Relaxed structures: Sr2ZrTiO6

Biaxial strain was applied to Sr2ZrTiO6 in the (001) plane. Positive strain is tensile. Indices refer to the conventional cell of the ordered crystal (C2/m). The atoms and the rest of the lattice relaxed, so that the only stress is the imposed one.

Sr2ZrTiO6 (C2/m), relaxed in rMS-RPBEl (VASP):
{"group": "C2/m", "cell": {"a": 9.905, "b": 5.731, "c": 5.751, "beta": 125.36}, "sites": [["O", "4i", 0.2429, 0, 0.2978], ["O", "8j", 0.0288, 0.2435, 0.7862], ["Sr", "4i", 0.2494, 0.5, 0.2455], ["Ti", "2a", 0, 0, 0], ["Zr", "2d", 0, 0.5, 0.5]]}

Sr2ZrTiO6 (C2/m), -1.6% biaxial strain in the (001) plane, relaxed in r2SCAN (our DFT code):
{"group": "C2/m", "cell": {"a": 9.644, "b": 5.579, "c": 5.716, "beta": 124.64}, "sites": [["O", "4i", 0.2416, 0, 0.3043], ["O", "8j", 0.0337, 0.2444, 0.7923], ["Sr", "4i", 0.2463, 0.5, 0.2411], ["Ti", "2a", 0, 0, 0], ["Zr", "2d", 0, 0.5, 0.5]]}

Sr2ZrTiO6 (C2/m), -1.6% biaxial strain in the (001) plane, relaxed in PBEsol (our DFT code):
{"group": "C2/m", "cell": {"a": 9.592, "b": 5.552, "c": 5.694, "beta": 124.63}, "sites": [["O", "4i", 0.2415, 0, 0.3087], ["O", "8j", 0.0364, 0.2446, 0.795], ["Sr", "4i", 0.246, 0.5, 0.2398], ["Ti", "2a", 0, 0, 0], ["Zr", "2d", 0, 0.5, 0.5]]}

Sr2ZrTiO6 (C2/m), -1.6% biaxial strain in the (001) plane, relaxed in rMS-RPBEl (VASP):
{"group": "C2/m", "cell": {"a": 9.746, "b": 5.64, "c": 5.764, "beta": 124.62}, "sites": [["O", "4i", 0.2423, 0, 0.3008], ["O", "8j", 0.0313, 0.2446, 0.7893], ["Sr", "4i", 0.2466, 0.5, 0.2417], ["Ti", "2a", 0, 0, 0], ["Zr", "2d", 0, 0.5, 0.5]]}

Sr2ZrTiO6 (C2/m), -1.6% biaxial strain in the (001) plane, relaxed in r2SCAN+D3(BJ)-ATM (our DFT code):
{"group": "C2/m", "cell": {"a": 9.623, "b": 5.566, "c": 5.706, "beta": 124.66}, "sites": [["O", "4i", 0.2415, 0, 0.3051], ["O", "8j", 0.0342, 0.2444, 0.7928], ["Sr", "4i", 0.2463, 0.5, 0.2412], ["Ti", "2a", 0, 0, 0], ["Zr", "2d", 0, 0.5, 0.5]]}

Sr2ZrTiO6 (C2/m), -0.8% biaxial strain in the (001) plane, relaxed in r2SCAN (our DFT code):
{"group": "C2/m", "cell": {"a": 9.723, "b": 5.625, "c": 5.707, "beta": 125.02}, "sites": [["O", "4i", 0.242, 0, 0.3029], ["O", "8j", 0.0325, 0.2438, 0.7908], ["Sr", "4i", 0.2478, 0.5, 0.2429], ["Ti", "2a", 0, 0, 0], ["Zr", "2d", 0, 0.5, 0.5]]}

Sr2ZrTiO6 (C2/m), -0.8% biaxial strain in the (001) plane, relaxed in PBEsol (our DFT code):
{"group": "C2/m", "cell": {"a": 9.67, "b": 5.597, "c": 5.684, "beta": 125.01}, "sites": [["O", "4i", 0.2419, 0, 0.3075], ["O", "8j", 0.0353, 0.244, 0.7936], ["Sr", "4i", 0.2475, 0.5, 0.2416], ["Ti", "2a", 0, 0, 0], ["Zr", "2d", 0, 0.5, 0.5]]}

Sr2ZrTiO6 (C2/m), -0.8% biaxial strain in the (001) plane, relaxed in rMS-RPBEl (VASP):
{"group": "C2/m", "cell": {"a": 9.825, "b": 5.686, "c": 5.757, "beta": 124.99}, "sites": [["O", "4i", 0.2426, 0, 0.2993], ["O", "8j", 0.03, 0.244, 0.7877], ["Sr", "4i", 0.248, 0.5, 0.2435], ["Ti", "2a", 0, 0, 0], ["Zr", "2d", 0, 0.5, 0.5]]}

Sr2ZrTiO6 (C2/m), -0.8% biaxial strain in the (001) plane, relaxed in r2SCAN+D3(BJ)-ATM (our DFT code):
{"group": "C2/m", "cell": {"a": 9.701, "b": 5.612, "c": 5.697, "beta": 125.04}, "sites": [["O", "4i", 0.2419, 0, 0.3037], ["O", "8j", 0.033, 0.2438, 0.7913], ["Sr", "4i", 0.2478, 0.5, 0.2429], ["Ti", "2a", 0, 0, 0], ["Zr", "2d", 0, 0.5, 0.5]]}

Sr2ZrTiO6 (C2/m), +0.8% biaxial strain in the (001) plane, relaxed in r2SCAN (our DFT code):
{"group": "C2/m", "cell": {"a": 9.786, "b": 5.716, "c": 5.693, "beta": 125.0}, "sites": [["O", "4i", 0.2426, 0, 0.185], ["O", "8j", 0.0302, 0.2427, 0.2726], ["Sr", "4i", 0.2492, 0, 0.7451], ["Ti", "2a", 0, 0, 0], ["Zr", "2d", 0, 0.5, 0.5]]}

Sr2ZrTiO6 (C2/m), +0.8% biaxial strain in the (001) plane, relaxed in PBEsol (our DFT code):
{"group": "C2/m", "cell": {"a": 9.739, "b": 5.687, "c": 5.668, "beta": 125.05}, "sites": [["O", "4i", 0.2427, 0, 0.1802], ["O", "8j", 0.0331, 0.2428, 0.2754], ["Sr", "4i", 0.2493, 0, 0.7439], ["Ti", "2a", 0, 0, 0], ["Zr", "2d", 0, 0.5, 0.5]]}

Sr2ZrTiO6 (C2/m), +0.8% biaxial strain in the (001) plane, relaxed in rMS-RPBEl (VASP):
{"group": "C2/m", "cell": {"a": 9.888, "b": 5.777, "c": 5.745, "beta": 124.94}, "sites": [["O", "4i", 0.2431, 0, 0.1901], ["O", "8j", 0.0275, 0.2431, 0.2705], ["Sr", "4i", 0.2492, 0, 0.7458], ["Ti", "2a", 0, 0, 0], ["Zr", "2d", 0, 0.5, 0.5]]}

Sr2ZrTiO6 (C2/m), +0.8% biaxial strain in the (001) plane, relaxed in r2SCAN+D3(BJ)-ATM (our DFT code):
{"group": "C2/m", "cell": {"a": 9.765, "b": 5.702, "c": 5.683, "beta": 125.01}, "sites": [["O", "4i", 0.2426, 0, 0.1842], ["O", "8j", 0.0307, 0.2427, 0.273], ["Sr", "4i", 0.2492, 0, 0.7451], ["Ti", "2a", 0, 0, 0], ["Zr", "2d", 0, 0.5, 0.5]]}

Sr2ZrTiO6 (C2/m), +1.6% biaxial strain in the (001) plane, relaxed in r2SCAN (our DFT code):
{"group": "C2/m", "cell": {"a": 9.746, "b": 5.761, "c": 5.688, "beta": 124.39}, "sites": [["O", "4i", 0.2429, 0, 0.1869], ["O", "8j", 0.029, 0.2422, 0.2718], ["Sr", "4i", 0.2477, 0, 0.744], ["Ti", "2a", 0, 0, 0], ["Zr", "2d", 0, 0.5, 0.5]]}

Sr2ZrTiO6 (C2/m), +1.6% biaxial strain in the (001) plane, relaxed in PBEsol (our DFT code):
{"group": "C2/m", "cell": {"a": 9.697, "b": 5.732, "c": 5.662, "beta": 124.43}, "sites": [["O", "4i", 0.243, 0, 0.182], ["O", "8j", 0.032, 0.2422, 0.2747], ["Sr", "4i", 0.2476, 0, 0.7426], ["Ti", "2a", 0, 0, 0], ["Zr", "2d", 0, 0.5, 0.5]]}

Sr2ZrTiO6 (C2/m), +1.6% biaxial strain in the (001) plane, relaxed in rMS-RPBEl (VASP):
{"group": "C2/m", "cell": {"a": 9.851, "b": 5.823, "c": 5.741, "beta": 124.34}, "sites": [["O", "4i", 0.2433, 0, 0.1922], ["O", "8j", 0.0262, 0.2427, 0.2696], ["Sr", "4i", 0.2478, 0, 0.7449], ["Ti", "2a", 0, 0, 0], ["Zr", "2d", 0, 0.5, 0.5]]}

Sr2ZrTiO6 (C2/m), +1.6% biaxial strain in the (001) plane, relaxed in r2SCAN+D3(BJ)-ATM (our DFT code):
{"group": "C2/m", "cell": {"a": 9.725, "b": 5.748, "c": 5.677, "beta": 124.4}, "sites": [["O", "4i", 0.2429, 0, 0.1861], ["O", "8j", 0.0295, 0.2421, 0.2722], ["Sr", "4i", 0.2477, 0, 0.7439], ["Ti", "2a", 0, 0, 0], ["Zr", "2d", 0, 0.5, 0.5]]}

Sr2ZrTiO6 (C2/m), +1.6% biaxial strain in the (001) plane, other dimensions held, relaxed in r2SCAN (our DFT code):
{"group": "C2/m", "cell": {"a": 9.844, "b": 5.761, "c": 5.731, "beta": 124.9}, "sites": [["O", "4i", 0.2427, 0, 0.1877], ["O", "8j", 0.0286, 0.2426, 0.2712], ["Sr", "4i", 0.249, 0, 0.7453], ["Ti", "2a", 0, 0, 0], ["Zr", "2d", 0, 0.5, 0.5]]}

Sr2ZrTiO6 (C2/m), +1.6% biaxial strain in the (001) plane, other dimensions held, relaxed in PBEsol (our DFT code):
{"group": "C2/m", "cell": {"a": 9.799, "b": 5.732, "c": 5.706, "beta": 124.96}, "sites": [["O", "4i", 0.2427, 0, 0.1829], ["O", "8j", 0.0316, 0.2428, 0.2741], ["Sr", "4i", 0.2491, 0, 0.744], ["Ti", "2a", 0, 0, 0], ["Zr", "2d", 0, 0.5, 0.5]]}

Sr2ZrTiO6 (C2/m), +1.6% biaxial strain in the (001) plane, other dimensions held, relaxed in rMS-RPBEl (VASP):
{"group": "C2/m", "cell": {"a": 9.944, "b": 5.823, "c": 5.782, "beta": 124.83}, "sites": [["O", "4i", 0.2432, 0, 0.1934], ["O", "8j", 0.0257, 0.2431, 0.2689], ["Sr", "4i", 0.2489, 0, 0.7461], ["Ti", "2a", 0, 0, 0], ["Zr", "2d", 0, 0.5, 0.5]]}

Sr2ZrTiO6 (C2/m), +1.6% biaxial strain in the (001) plane, other dimensions held, relaxed in r2SCAN+D3(BJ)-ATM (our DFT code):
{"group": "C2/m", "cell": {"a": 9.823, "b": 5.748, "c": 5.72, "beta": 124.92}, "sites": [["O", "4i", 0.2426, 0, 0.1869], ["O", "8j", 0.0291, 0.2426, 0.2716], ["Sr", "4i", 0.249, 0, 0.7452], ["Ti", "2a", 0, 0, 0], ["Zr", "2d", 0, 0.5, 0.5]]}
